Crystal record: LaPtAlO6 (P312)

The starting structure is a calculated one from the Alexandria database (agm005092718).

We optimised the atoms and lattice with plane-wave r2SCAN in VASP, keeping the symmetry. For comparison we relaxed it with the machine-learned potential MACE-MPA-0.

Computing times, on virtual CPUs of a shared Intel Xeon server
Method | k-points | One run
r2SCAN (VASP) | 7×7×6 | not given
r2SCAN (GPAW) | 7×7×6 | 3.5 min on 8 CPUs
r2SCAN+rVV10 (VASP) | 7×7×6 | not given
MACE-MPA-0 | n/a | under 1 s on 1 CPU
One run is the wall time to compute the 9-atom cell from scratch, at fixed geometry with those k-points, plus any analysis of its bands, orbitals and charges, which differs between methods.

The density of states is a broadened average over interpolated bands, and can be 20% or more from the value at the Fermi level itself. The k-mesh alone can make changes of about 3% in the density of states, so its trend here is hardly resolved.

Formation energy (eV/atom): r2SCAN gives −2.136, MACE-MPA-0 gives −2.098
Volume per atom (Å³): r2SCAN gives 12.92, MACE-MPA-0 gives 13.18
Bulk modulus (GPa): MACE-MPA-0 gives 130
Density of states at E_F (states/eV per atom): r2SCAN gives 0.89

It has no band gap in r2SCAN, and the states at the Fermi level are mainly O p and Pt d. The hybrid HSEsol in the program VASP has no result, as it failed a test of convergence. The hybrid HSE06 in the program VASP has no result, as it failed a test of convergence.

At 0 K, MACE-MPA-0 finds no imaginary vibration in a supercell of 72 atoms.

Trigonal, P312 (No. 149), with a = 5.075 Å, c = 5.214 Å
O 6l (0.3731, 0.0086, 0.297)
Al 1f (2/3, 1/3, 1/2)
La 1a (0, 0, 0)
Pt 1d (1/3, 2/3, 1/2)